Relaxed structures: Ti2N

One point defect at a time was put into Ti2N: Ti vacancy; H interstitial. The perfect cell has 24 atoms. Its lattice was held, and the atoms relaxed.

A neutral Ti vacancy in Ti2N (P42/mnm), 24-atom cell, relaxed in PBEsol (VASP):
{"group": "Imm2", "cell": {"a": 6.936, "b": 12.018, "c": 6.936}, "sites": [["N", "2a", 0, 0, 0.5068], ["N", "2b", 0, 0.5, 0.5008], ["N", "4d", 0, 0.1242, 0.0017], ["N", "4d", 0, 0.2518, 0.4933], ["N", "4d", 0, 0.3724, 0.9995], ["Ti", "2a", 0, 0, 0.207], ["Ti", "2a", 0, 0, 0.8006], ["Ti", "2b", 0, 0.5, 0.8116], ["Ti", "4d", 0, 0.2446, 0.7918], ["Ti", "4d", 0, 0.247, 0.1975], ["Ti", "8e", 0.2005, 0.3789, 0.4989], ["Ti", "8e", 0.206, 0.1261, 0.5018]]}

A neutral H interstitial in Ti2N (P42/mnm), 24-atom cell, relaxed in PBEsol (VASP):
{"group": "I-4", "cell": {"a": 6.936, "c": 12.018}, "sites": [["H", "2b", 0, 0, 0.5], ["N", "8g", 0.2488, 0.2496, 0.9372], ["N", "8g", 0.2498, 0.2498, 0.6875], ["Ti", "8g", 0.0463, 0.7479, 0.4369], ["Ti", "8g", 0.0467, 0.7504, 0.1875], ["Ti", "8g", 0.0469, 0.7498, 0.9378], ["Ti", "8g", 0.0472, 0.7475, 0.6883]]}
